Relaxed structures: Pt2B

Biaxial strain was applied to Pt2B in the (0001) plane. Positive strain is tensile. The atoms and the rest of the lattice relaxed, so that the only stress is the imposed one.

Pt2B (P63/mmc), relaxed in OFR2 (VASP):
{"group": "P6_3/mmc", "cell": {"a": 2.916, "c": 10.335}, "sites": [["B", "2c", "1/3", "2/3", 0.25], ["Pt", "4f", "1/3", "2/3", 0.6154]]}

Pt2B (P63/mmc), +0.75% biaxial strain in the (0001) plane, relaxed in r2SCAN (our DFT code):
{"group": "P6_3/mmc", "cell": {"a": 2.948, "c": 10.278}, "sites": [["B", "2c", "1/3", "2/3", 0.25], ["Pt", "4f", "1/3", "2/3", 0.6162]]}

Pt2B (P63/mmc), +0.75% biaxial strain in the (0001) plane, relaxed in PBEsol (our DFT code):
{"group": "P6_3/mmc", "cell": {"a": 2.919, "c": 10.282}, "sites": [["B", "2c", "1/3", "2/3", 0.25], ["Pt", "4f", "1/3", "2/3", 0.6155]]}

Pt2B (P63/mmc), +0.75% biaxial strain in the (0001) plane, relaxed in r2SCAN+SOC (our DFT code):
{"group": "P6_3/mmc", "cell": {"a": 2.946, "c": 10.262}, "sites": [["B", "2c", "1/3", "2/3", 0.25], ["Pt", "4f", "1/3", "2/3", 0.6159]]}

Pt2B (P63/mmc), +0.75% biaxial strain in the (0001) plane, relaxed in OFR2 (VASP):
{"group": "P6_3/mmc", "cell": {"a": 2.938, "c": 10.265}, "sites": [["B", "2c", "1/3", "2/3", 0.25], ["Pt", "4f", "1/3", "2/3", 0.6154]]}

Pt2B (P63/mmc), +0.75% biaxial strain in the (0001) plane, relaxed in HSE06 (our DFT code):
{"group": "P6_3/mmc", "cell": {"a": 2.93, "c": 10.298}, "sites": [["B", "2c", "1/3", "2/3", 0.25], ["Pt", "4f", "1/3", "2/3", 0.6165]]}

Pt2B (P63/mmc), +0.75% biaxial strain in the (0001) plane, relaxed in HISS+SOC (our DFT code):
{"group": "P6_3/mmc", "cell": {"a": 2.919, "c": 10.256}, "sites": [["B", "2c", "1/3", "2/3", 0.25], ["Pt", "4f", "1/3", "2/3", 0.6165]]}

Pt2B (P63/mmc), +1.5% biaxial strain in the (0001) plane, relaxed in r2SCAN (our DFT code):
{"group": "P6_3/mmc", "cell": {"a": 2.97, "c": 10.212}, "sites": [["B", "2c", "1/3", "2/3", 0.25], ["Pt", "4f", "1/3", "2/3", 0.6162]]}

Pt2B (P63/mmc), +1.5% biaxial strain in the (0001) plane, relaxed in PBEsol (our DFT code):
{"group": "P6_3/mmc", "cell": {"a": 2.941, "c": 10.215}, "sites": [["B", "2c", "1/3", "2/3", 0.25], ["Pt", "4f", "1/3", "2/3", 0.6155]]}

Pt2B (P63/mmc), +1.5% biaxial strain in the (0001) plane, relaxed in r2SCAN+SOC (our DFT code):
{"group": "P6_3/mmc", "cell": {"a": 2.968, "c": 10.195}, "sites": [["B", "2c", "1/3", "2/3", 0.25], ["Pt", "4f", "1/3", "2/3", 0.6159]]}

Pt2B (P63/mmc), +1.5% biaxial strain in the (0001) plane, relaxed in OFR2 (VASP):
{"group": "P6_3/mmc", "cell": {"a": 2.959, "c": 10.196}, "sites": [["B", "2c", "1/3", "2/3", 0.25], ["Pt", "4f", "1/3", "2/3", 0.6153]]}

Pt2B (P63/mmc), +1.5% biaxial strain in the (0001) plane, relaxed in HSE06 (our DFT code):
{"group": "P6_3/mmc", "cell": {"a": 2.952, "c": 10.235}, "sites": [["B", "2c", "1/3", "2/3", 0.25], ["Pt", "4f", "1/3", "2/3", 0.6166]]}

Pt2B (P63/mmc), +1.5% biaxial strain in the (0001) plane, relaxed in HISS+SOC (our DFT code):
{"group": "P6_3/mmc", "cell": {"a": 2.941, "c": 10.192}, "sites": [["B", "2c", "1/3", "2/3", 0.25], ["Pt", "4f", "1/3", "2/3", 0.6166]]}

Pt2B (P63/mmc), +2.25% biaxial strain in the (0001) plane, relaxed in r2SCAN (our DFT code):
{"group": "P6_3/mmc", "cell": {"a": 2.992, "c": 10.145}, "sites": [["B", "2c", "1/3", "2/3", 0.25], ["Pt", "4f", "1/3", "2/3", 0.6161]]}

Pt2B (P63/mmc), +2.25% biaxial strain in the (0001) plane, relaxed in PBEsol (our DFT code):
{"group": "P6_3/mmc", "cell": {"a": 2.963, "c": 10.148}, "sites": [["B", "2c", "1/3", "2/3", 0.25], ["Pt", "4f", "1/3", "2/3", 0.6154]]}

Pt2B (P63/mmc), +2.25% biaxial strain in the (0001) plane, relaxed in r2SCAN+SOC (our DFT code):
{"group": "P6_3/mmc", "cell": {"a": 2.99, "c": 10.128}, "sites": [["B", "2c", "1/3", "2/3", 0.25], ["Pt", "4f", "1/3", "2/3", 0.6158]]}

Pt2B (P63/mmc), +2.25% biaxial strain in the (0001) plane, relaxed in OFR2 (VASP):
{"group": "P6_3/mmc", "cell": {"a": 2.981, "c": 10.127}, "sites": [["B", "2c", "1/3", "2/3", 0.25], ["Pt", "4f", "1/3", "2/3", 0.6153]]}

Pt2B (P63/mmc), +2.25% biaxial strain in the (0001) plane, relaxed in HSE06 (our DFT code):
{"group": "P6_3/mmc", "cell": {"a": 2.973, "c": 10.179}, "sites": [["B", "2c", "1/3", "2/3", 0.25], ["Pt", "4f", "1/3", "2/3", 0.6166]]}

Pt2B (P63/mmc), +2.25% biaxial strain in the (0001) plane, relaxed in HISS+SOC (our DFT code):
{"group": "P6_3/mmc", "cell": {"a": 2.962, "c": 10.136}, "sites": [["B", "2c", "1/3", "2/3", 0.25], ["Pt", "4f", "1/3", "2/3", 0.6166]]}

Pt2B (P63/mmc), +2.25% biaxial strain in the (0001) plane, other dimensions held, relaxed in r2SCAN (our DFT code):
{"group": "P6_3/mmc", "cell": {"a": 2.992, "c": 10.345}, "sites": [["B", "2c", "1/3", "2/3", 0.25], ["Pt", "4f", "1/3", "2/3", 0.6173]]}

Pt2B (P63/mmc), +2.25% biaxial strain in the (0001) plane, other dimensions held, relaxed in PBEsol (our DFT code):
{"group": "P6_3/mmc", "cell": {"a": 2.963, "c": 10.35}, "sites": [["B", "2c", "1/3", "2/3", 0.25], ["Pt", "4f", "1/3", "2/3", 0.6165]]}

Pt2B (P63/mmc), +2.25% biaxial strain in the (0001) plane, other dimensions held, relaxed in r2SCAN+SOC (our DFT code):
{"group": "P6_3/mmc", "cell": {"a": 2.99, "c": 10.328}, "sites": [["B", "2c", "1/3", "2/3", 0.25], ["Pt", "4f", "1/3", "2/3", 0.6169]]}

Pt2B (P63/mmc), +2.25% biaxial strain in the (0001) plane, other dimensions held, relaxed in OFR2 (VASP):
{"group": "P6_3/mmc", "cell": {"a": 2.981, "c": 10.335}, "sites": [["B", "2c", "1/3", "2/3", 0.25], ["Pt", "4f", "1/3", "2/3", 0.6164]]}

Pt2B (P63/mmc), +2.25% biaxial strain in the (0001) plane, other dimensions held, relaxed in HSE06 (our DFT code):
{"group": "P6_3/mmc", "cell": {"a": 2.973, "c": 10.364}, "sites": [["B", "2c", "1/3", "2/3", 0.25], ["Pt", "4f", "1/3", "2/3", 0.6178]]}

Pt2B (P63/mmc), +2.25% biaxial strain in the (0001) plane, other dimensions held, relaxed in HISS+SOC (our DFT code):
{"group": "P6_3/mmc", "cell": {"a": 2.962, "c": 10.32}, "sites": [["B", "2c", "1/3", "2/3", 0.25], ["Pt", "4f", "1/3", "2/3", 0.6176]]}
